Relaxed structures: SrHgSn

One point defect at a time was put into SrHgSn: Sr vacancy; Hg vacancy; C interstitial. The perfect cell has 24 atoms. Its lattice was held, and the atoms relaxed.

SrHgSn (Cmc21), relaxed in PBEsol:
{"group": "Cmc2_1", "cell": {"a": 4.918, "b": 8.517, "c": 8.004}, "sites": [["Hg", "4a", 0, 0.3333, 0.8007], ["Sn", "4a", 0, 0.3333, 0.2139], ["Sr", "4a", 0, 0, 0.4996]]}

A neutral Sr vacancy in SrHgSn (Cmc21), 24-atom cell, relaxed in PBEsol:
23
Lattice="-4.9175 0 -8.0042 4.9175 0 -8.0042 4.9175 -8.5169 0" pbc="T T T"
Sr 2.459 -4.255 -15.993
Sr 4.927 -8.465 -11.992
Sr 2.459 -4.297 -11.944
Hg -0.008 -2.829 -10.452
Hg 4.926 -2.829 -10.452
Hg 2.459 -7.106 -10.356
Hg 7.376 -7.098 -10.267
Sn -2.459 -1.43 -9.728
Sn 0.079 -5.618 -9.622
Sn 4.838 -5.618 -9.622
Sn 2.459 -1.529 -9.629
Sr 0.004 -0.007 -7.992
Sr 4.913 -0.007 -7.992
Hg 0.113 -5.61 -6.536
Hg 4.805 -5.61 -6.536
Hg 2.459 -1.56 -6.524
Hg -2.459 -1.424 -6.34
Sn 2.459 -7.101 -5.762
Sn 7.376 -7.1 -5.81
Sn 0.001 -2.839 -5.711
Sn 4.917 -2.839 -5.711
Sr 2.459 -4.308 -4.058
Sr 4.908 -8.465 -3.988

A neutral Sr vacancy in SrHgSn (Cmc21), 24-atom cell, relaxed in r2SCAN:
23
Lattice="-4.9291 0 -8.358 4.9291 0 -8.358 4.9291 -8.5375 0" pbc="T T T"
Sr 4.898 -8.444 -12.527
Sr 2.465 -4.363 -12.491
Hg 0.011 -2.828 -10.928
Hg 4.918 -2.828 -10.928
Hg 7.394 -7.141 -10.673
Hg 2.465 -7.1 -10.648
Sn -2.465 -1.442 -10.255
Sn 2.465 -1.536 -10.061
Sn 0.05 -5.625 -10.05
Sn 4.88 -5.625 -10.05
Sr -2.465 -4.193 -8.326
Sr -4.888 -0.046 -8.344
Sr -0.041 -0.046 -8.344
Hg 0.111 -5.626 -6.874
Hg 4.818 -5.626 -6.874
Hg 2.465 -1.568 -6.851
Hg -2.465 -1.427 -6.423
Sn 7.394 -7.12 -6.175
Sn 2.465 -7.106 -6.047
Sn 0.017 -2.855 -5.971
Sn 4.912 -2.855 -5.971
Sr 4.961 -8.444 -4.169
Sr 2.465 -4.337 -4.213

A neutral Hg vacancy in SrHgSn (Cmc21), 24-atom cell, relaxed in PBEsol:
23
Lattice="-4.9175 0 -8.0042 4.9175 0 -8.0042 4.9175 -8.5169 0" pbc="T T T"
Sr 2.461 -4.245 -12.005
Sr 0 -0.016 -12.012
Hg 2.477 -7.111 -10.46
Hg 7.358 -7.111 -10.46
Hg 0 -2.813 -10.415
Hg 4.918 -2.835 -10.427
Sn 0 -5.679 -9.94
Sn 4.918 -5.641 -9.655
Sn -2.494 -1.435 -9.651
Sn 2.494 -1.435 -9.651
Sr 4.918 -8.511 -7.99
Sr 0 -8.296 -7.923
Sr -2.276 -4.37 -7.917
Sr 2.276 -4.37 -7.917
Hg 4.918 -5.718 -6.367
Hg -2.43 -1.401 -6.378
Hg 2.43 -1.401 -6.378
Sn 4.918 -2.839 -5.788
Sn 2.399 -7.069 -5.745
Sn 7.436 -7.069 -5.745
Sn 0 -2.904 -5.743
Sr 2.457 -4.245 -4.001
Sr 0 -0.012 -4.038

A neutral Hg vacancy in SrHgSn (Cmc21), 24-atom cell, relaxed in r2SCAN:
23
Lattice="-4.9291 0 -8.358 4.9291 0 -8.358 4.9291 -8.5375 0" pbc="T T T"
Sr 2.47 -4.264 -12.54
Sr 0 -0.005 -12.545
Hg 2.475 -7.127 -10.888
Hg 7.383 -7.127 -10.888
Hg 0 -2.826 -10.857
Hg 4.929 -2.838 -10.849
Sn 0 -5.691 -10.353
Sn 4.929 -5.664 -10.134
Sn -2.489 -1.436 -10.13
Sn 2.489 -1.436 -10.13
Sr 4.929 -8.531 -8.34
Sr 0 -8.349 -8.284
Sr -2.307 -4.365 -8.274
Sr 2.307 -4.365 -8.274
Hg 4.929 -5.746 -6.577
Hg -2.421 -1.397 -6.591
Hg 2.421 -1.397 -6.591
Sn 4.929 -2.843 -6.067
Sn 2.384 -7.075 -6.044
Sn 7.474 -7.075 -6.044
Sn 0 -2.931 -6.043
Sr 2.459 -4.264 -4.182
Sr 0 -0.006 -4.231

A neutral C interstitial in SrHgSn (Cmc21), 24-atom cell, relaxed in PBEsol:
25
Lattice="-4.9175 0 -8.0042 4.9175 0 -8.0042 4.9175 -8.5169 0" pbc="T T T"
Sr 2.326 -3.869 -12.055
Sr 0 -0.38 -12.027
Hg 2.533 -7.1 -10.582
Hg 7.302 -7.1 -10.582
Sn 4.918 -5.374 -10.593
Sn 0 -5.733 -10.401
Hg 0 -2.925 -9.61
Sn -2.392 -1.35 -9.625
Sn 2.392 -1.35 -9.625
Hg 4.918 -2.776 -9.335
Sr 0 -8.227 -8.06
Sr 2.46 -4.654 -8.061
Sr 7.376 -4.654 -8.061
Sr 4.918 -8.149 -7.997
Hg -2.411 -1.466 -6.589
Hg 2.411 -1.466 -6.589
Sn 0 -3.055 -6.272
Sn 4.918 -2.912 -6.327
Hg 0 -5.86 -5.877
Sn 2.503 -7.247 -5.593
Sn 7.332 -7.247 -5.593
Hg 4.918 -5.726 -5.528
Sr 2.591 -3.869 -4.051
C 0 -3.743 -4.088
Sr 0 -0.716 -3.957
